Relaxed structures: LiSbS3

One point defect at a time was put into LiSbS3: S vacancy; S interstitial. The perfect cell has 30 atoms. Its lattice was held, and the atoms relaxed.

A neutral S vacancy in LiSbS3 (R3c), 30-atom cell, relaxed in PBEsol (VASP):
29
Lattice="-6.344 0 0 3.172 -5.4941 0 0 0 17.0143" pbc="T T T"
Li 0 -3.619 0.676
S 1.304 -5.385 1.835
S -2.201 -3.784 1.803
S -5.417 -1.583 1.869
Sb -3.141 -1.756 2.824
Li -3.154 -5.366 3.487
S -4.068 -3.348 4.67
S -1.285 -1.65 4.666
S -4.13 -0.012 4.664
Sb 0.029 -3.476 5.664
Li -3.243 -1.663 6.303
S 0.991 -5.204 7.371
S -1.924 -3.33 7.592
S 0.866 -1.896 7.595
Sb -3.106 -5.193 8.478
Li -0.049 -3.85 9.097
S -4.537 -0.175 10.198
S 1.932 -4.261 10.396
Sb -3.15 -2.223 11.415
Li -6.268 -0.071 12.017
S -5.132 -1.998 12.953
S -2.126 -0.317 13.181
S -2.257 -3.772 13.377
Sb 0.078 -3.866 14.22
Li -3.139 -1.893 14.801
S -0.916 -2.044 15.967
S -0.864 -5.397 16.077
S 1.901 -3.602 16.061
Sb 0.005 -0.011 17.004

A neutral S interstitial in LiSbS3 (R3c), 30-atom cell, relaxed in PBEsol (VASP):
31
Lattice="-6.344 0 0 3.172 -5.4941 0 0 0 17.0143" pbc="T T T"
Sb 0 0 0.377
Li 0 -3.663 0.73
S 1.207 -5.376 2.004
S -2.087 -3.851 2.004
S 0.88 -1.761 2.004
Sb -3.172 -1.831 2.947
Li 0 0 3.602
S -4.08 -3.511 4.674
S -1.263 -1.778 4.674
S -4.172 -0.205 4.674
Sb 0 -3.663 5.641
Li -3.172 -1.831 6.28
S 0.926 -5.353 7.353
S -1.927 -3.619 7.353
S 1.001 -2.015 7.353
Sb 0 0 8.347
Li 0 -3.663 8.952
S -1.231 -5.448 10.078
S 2.162 -3.836 10.078
S -0.931 -1.704 10.078
Sb -3.172 -1.831 11.04
Li 0 0 11.517
S -2.474 -3.746 13.296
S -5.179 -1.479 13.296
S -1.863 -0.269 13.296
S 0 0 14.234
Sb 0 -3.663 14.621
Li -3.172 -1.831 14.875
S -0.967 -5.489 16.238
S 2.065 -3.586 16.238
S -1.099 -1.912 16.238
